Relaxed structures: GaS

The amount of V in GaS was varied, by putting it in place of one S atom in cells of 28, 16 and 8 atoms. In each cell the atoms and the lattice relaxed.

GaS (R-3m), relaxed in optPBE-vdW (VASP):
{"group": "R-3m", "cell": {"a": 3.655, "c": 23.721}, "sites": [["Ga", "6c", 0, 0, 0.0521], ["S", "6c", 0, 0, 0.2356]]}

V substituting for S in GaS (R-3m), 7.14% V, spin-polarized, relaxed in r2SCAN+D3(BJ) (our DFT code):
{"group": "R3", "cell": {"a": 9.462, "c": 22.524}, "sites": [["Ga", "3a", 0, 0, 0.0476], ["Ga", "3a", 0, 0, 0.9416], ["Ga", "9b", 0.0459, 0.8071, 0.7239], ["Ga", "9b", 0.0516, 0.8104, 0.6161], ["Ga", "9b", 0.1513, 0.4338, 0.054], ["Ga", "9b", 0.1669, 0.4577, 0.9447], ["S", "3a", 0, 0, 0.7708], ["S", "9b", 0.0498, 0.8061, 0.9008], ["S", "9b", 0.0514, 0.8128, 0.4381], ["S", "9b", 0.1431, 0.4254, 0.2378], ["S", "9b", 0.1473, 0.4391, 0.7691], ["V", "3a", 0, 0, 0.1865]]}

V substituting for S in GaS (R-3m), 7.14% V, spin-polarized, relaxed in rVV10 (our DFT code) (doubtful):
{"group": "R3", "cell": {"a": 9.761, "c": 22.144}, "sites": [["Ga", "3a", 0, 0, 0.0616], ["Ga", "3a", 0, 0, 0.9518], ["Ga", "9b", 0.0417, 0.204, 0.731], ["Ga", "9b", 0.0537, 0.2318, 0.6153], ["Ga", "9b", 0.1377, 0.71, 0.9381], ["Ga", "9b", 0.1468, 0.7208, 0.0494], ["S", "3a", 0, 0, 0.2251], ["S", "9b", 0.0401, 0.2216, 0.8916], ["S", "9b", 0.051, 0.236, 0.4285], ["S", "9b", 0.1366, 0.7081, 0.7665], ["S", "9b", 0.1512, 0.7206, 0.2266], ["V", "3a", 0, 0, 0.8202]]}

V substituting for S in GaS (R-3m), 7.14% V, spin-polarized, relaxed in optPBE-vdW (VASP) (doubtful):
{"group": "R3", "cell": {"a": 9.687, "c": 22.707}, "sites": [["Ga", "3a", 0, 0, 0.059], ["Ga", "3a", 0, 0, 0.9522], ["Ga", "9b", 0.0423, 0.2068, 0.7251], ["Ga", "9b", 0.0523, 0.233, 0.6137], ["Ga", "9b", 0.1396, 0.7117, 0.9412], ["Ga", "9b", 0.1453, 0.7201, 0.0498], ["S", "3a", 0, 0, 0.2279], ["S", "9b", 0.041, 0.2247, 0.8956], ["S", "9b", 0.052, 0.2388, 0.4285], ["S", "9b", 0.1382, 0.7124, 0.766], ["S", "9b", 0.148, 0.7192, 0.2282], ["V", "3a", 0, 0, 0.8169]]}

V substituting for S in GaS (R-3m), 7.14% V, spin-polarized, relaxed in r2SCAN+D3(BJ)-ATM (our DFT code):
{"group": "R3", "cell": {"a": 9.471, "c": 22.587}, "sites": [["Ga", "3a", 0, 0, 0.0582], ["Ga", "3a", 0, 0, 0.9525], ["Ga", "9b", 0.0426, 0.2091, 0.7218], ["Ga", "9b", 0.0508, 0.2329, 0.6127], ["Ga", "9b", 0.1405, 0.7126, 0.9429], ["Ga", "9b", 0.1437, 0.7182, 0.0505], ["S", "3a", 0, 0, 0.2295], ["S", "9b", 0.0415, 0.2276, 0.8979], ["S", "9b", 0.051, 0.2412, 0.4286], ["S", "9b", 0.1395, 0.7165, 0.7656], ["S", "9b", 0.1461, 0.718, 0.2289], ["V", "3a", 0, 0, 0.8133]]}

V substituting for S in GaS (R-3m), 7.14% V, spin-polarized, relaxed in HSE06+D3(BJ) (our DFT code):
{"group": "R3", "cell": {"a": 9.394, "c": 22.254}, "sites": [["Ga", "3a", 0, 0, 0.0605], ["Ga", "3a", 0, 0, 0.9532], ["Ga", "9b", 0.0421, 0.2076, 0.722], ["Ga", "9b", 0.051, 0.2325, 0.6115], ["Ga", "9b", 0.1398, 0.7118, 0.9421], ["Ga", "9b", 0.1432, 0.7179, 0.0513], ["S", "3a", 0, 0, 0.2278], ["S", "9b", 0.0415, 0.227, 0.8969], ["S", "9b", 0.0507, 0.2417, 0.4301], ["S", "9b", 0.1392, 0.7178, 0.7675], ["S", "9b", 0.1463, 0.7183, 0.2266], ["V", "3a", 0, 0, 0.8146]]}

V substituting for S in GaS (R-3m), 12.5% V, spin-polarized, relaxed in r2SCAN+D3(BJ) (our DFT code):
{"group": "R3m", "cell": {"a": 7.149, "c": 21.941}, "sites": [["Ga", "3a", 0, 0, 0.0505], ["Ga", "3a", 0, 0, 0.9419], ["Ga", "9b", 0.0017, 0.5008, 0.0573], ["Ga", "9b", 0.0502, 0.5251, 0.9452], ["S", "3a", 0, 0, 0.7708], ["S", "9b", 0.0088, 0.5044, 0.2384], ["S", "9b", 0.0145, 0.5073, 0.7764], ["V", "3a", 0, 0, 0.185]]}

V substituting for S in GaS (R-3m), 12.5% V, spin-polarized, relaxed in rVV10 (our DFT code) (doubtful):
{"group": "R3m", "cell": {"a": 7.434, "c": 21.554}, "sites": [["Ga", "3a", 0, 0, 0.0616], ["Ga", "3a", 0, 0, 0.9492], ["Ga", "9b", 0.1683, 0.3366, 0.2755], ["Ga", "9b", 0.1957, 0.3913, 0.3939], ["S", "3a", 0, 0, 0.2303], ["S", "9b", 0.1708, 0.3416, 0.0923], ["S", "9b", 0.1785, 0.3571, 0.5521], ["V", "3a", 0, 0, 0.8176]]}

V substituting for S in GaS (R-3m), 12.5% V, spin-polarized, relaxed in LDA (GPAW) (doubtful):
{"group": "R3m", "cell": {"a": 7.18, "c": 20.885}, "sites": [["Ga", "3a", 0, 0, 0.0501], ["Ga", "3a", 0, 0, 0.9368], ["Ga", "9b", 0.0068, 0.5034, 0.0583], ["Ga", "9b", 0.0629, 0.5314, 0.9404], ["S", "3a", 0, 0, 0.7714], ["S", "9b", 0.0135, 0.5068, 0.2385], ["S", "9b", 0.0214, 0.5107, 0.7827], ["V", "3a", 0, 0, 0.1817]]}

V substituting for S in GaS (R-3m), 12.5% V, spin-polarized, relaxed in optPBE-vdW (VASP) (doubtful):
{"group": "R3m", "cell": {"a": 7.418, "c": 21.637}, "sites": [["Ga", "3a", 0, 0, 0.0514], ["Ga", "3a", 0, 0, 0.9399], ["Ga", "9b", 0.0039, 0.5019, 0.0573], ["Ga", "9b", 0.0582, 0.5291, 0.9394], ["S", "3a", 0, 0, 0.7687], ["S", "9b", 0.0076, 0.5038, 0.2415], ["S", "9b", 0.0233, 0.5117, 0.781], ["V", "3a", 0, 0, 0.1826]]}

V substituting for S in GaS (R-3m), 12.5% V, spin-polarized, relaxed in r2SCAN+D3(BJ)-ATM (our DFT code):
{"group": "R3m", "cell": {"a": 7.16, "c": 21.984}, "sites": [["Ga", "3a", 0, 0, 0.0505], ["Ga", "3a", 0, 0, 0.942], ["Ga", "9b", 0.0019, 0.5009, 0.0573], ["Ga", "9b", 0.0501, 0.5251, 0.9452], ["S", "3a", 0, 0, 0.7705], ["S", "9b", 0.0086, 0.5043, 0.2386], ["S", "9b", 0.0147, 0.5073, 0.7763], ["V", "3a", 0, 0, 0.185]]}

V substituting for S in GaS (R-3m), 25% V, spin-polarized, relaxed in r2SCAN+D3(BJ) (our DFT code):
8
Lattice="1.7383 3.0108 0 -1.7383 3.0108 0 1.7383 -1.0036 14.9028" pbc="T T T"
Ga 1.738 3.011 1.431
S 0 4.014 2.967
V 1.738 3.011 4.19
Ga 0 4.014 6.106
Ga 1.738 1.004 8.55
S 0 2.007 9.69
S 1.738 1.004 12.789
Ga 0 2.007 13.888

V substituting for S in GaS (R-3m), 25% V, spin-polarized, relaxed in rVV10 (our DFT code):
8
Lattice="1.7976 3.1135 0 -1.7976 3.1135 0 1.7976 -1.0378 15.0388" pbc="T T T"
Ga 1.798 3.113 1.431
S 0 4.151 3.154
V 1.798 3.113 4.219
Ga 0 4.151 6.159
Ga 1.798 1.038 8.661
S 0 2.076 9.801
S 1.798 1.038 12.816
Ga 0 2.076 13.914

V substituting for S in GaS (R-3m), 25% V, spin-polarized, relaxed in r2SCAN+D3(BJ)-ATM (our DFT code):
8
Lattice="1.7421 3.0175 0 -1.7421 3.0175 0 1.7421 -1.0058 14.9508" pbc="T T T"
Ga 1.742 3.017 1.439
S 0 4.023 2.985
V 1.742 3.017 4.201
Ga 0 4.023 6.121
Ga 1.742 1.006 8.569
S 0 2.012 9.707
S 1.742 1.006 12.841
Ga 0 2.012 13.939
